MoAu3 (I4/mmm)

This crystal was modelled from MoPt3 (I4/mmm) by replacing Pt by Au.

How was it computed?
The geometry is from r2SCAN (VASP, 450 eV cutoff) under symmetry constraints. Values from PBEsol (GPAW) and the machine-learned potential SevenNet-0 follow a separate relaxation.

Computing times, on virtual CPUs of a shared AMD EPYC server
Method | k-points | One run
r2SCAN (VASP) | 14×14×14 | not given
r2SCAN (GPAW) | 14×14×14 | 16 min on 8 CPUs
PBEsol (GPAW) | 14×14×14 | 7.3 min on 8 CPUs
MS-B86bl (VASP) | 14×14×14 | not given
RPA@PBEsol (VASP) | n/a | not given
SevenNet-0 | n/a | under 1 s on 1 CPU
PBEsol+DMFT (w2dynamics) | 14×14×14 | not given
One run is the wall time to compute the 4-atom cell from scratch, at fixed geometry with those k-points, plus any analysis of its bands, orbitals and charges, which differs between methods. The RPA's time for a cell covers about twenty starts of its program, on the primitive cell and several k-meshes, which count as one run. DMFT's k-points and times are for primitive cells, which can have fewer atoms, and one run covers its bands and all the iterations of its loop.

r2SCAN tends to overstate a metal's moments. The density of states is a broadened average over interpolated bands, and can be 20% or more from the value at the Fermi level itself. Bulk MoAu3 was computed with parallel spins. At its relaxed geometry under PBEsol, one antiparallel start ends within 15 meV per magnetic atom, so the true order is left open. That test may not hold for r2SCAN, which finds much larger moments.

Where are the atoms?
data_MoAu3
_symmetry_space_group_name_H-M 'I4/mmm'
_symmetry_Int_Tables_number 139
_cell_length_a 4.235
_cell_length_b 4.235
_cell_length_c 7.765
_cell_angle_alpha 90
_cell_angle_beta 90
_cell_angle_gamma 90
loop_
_atom_site_label
_atom_site_fract_x
_atom_site_fract_y
_atom_site_fract_z
Mo1 0 0 0
Au1 0 0 0.5
Au2 0 0.5 0.25

What does the calculation predict?
Property | r2SCAN | PBEsol | SevenNet-0
Formation energy (eV/atom) | 0.329 | 0.317 | 0.281
Spin moment per atom (μB) | 0.63 | 0.23 | n/a
Volume per atom (Å³) | 17.41 | 16.72 | 17.35
Bulk modulus (GPa) | n/a | n/a | 168
Density of states at E_F (states/eV per atom) | 0.71 | 0.80 | n/a

It has no band gap in r2SCAN, and the states at the Fermi level are mainly Mo d and Au d. In GPAW, r2SCAN gives a spin moment per atom of 0.69 μB. Dynamical mean-field theory (PBEsol+DMFT in w2dynamics; U = 3.2 eV and J = 0.53 eV on Mo d) describes the paramagnet at 600 K. Such results depend on U and J. The paramagnet is a bad metal, in which d electrons of Mo scatter too strongly to form quasiparticles, so it has no mass enhancement. It has unscreened d moments of up to 1.5 μB.

What is known of its stability?
At 0 K, SevenNet-0 finds a vibration that is very soft or unstable. In r2SCAN it is unstable against its elements. The RPA's numerical error is about 5 meV per atom in a crystal with a clear gap and 15 in one without (40 in a magnetic metal), or at times three times that, so it doesn't resolve smaller differences. In RPA@PBEsol (VASP), at the r2SCAN geometry and so with some strain energy, this crystal's formation energy from the elements is 0.342 eV/atom.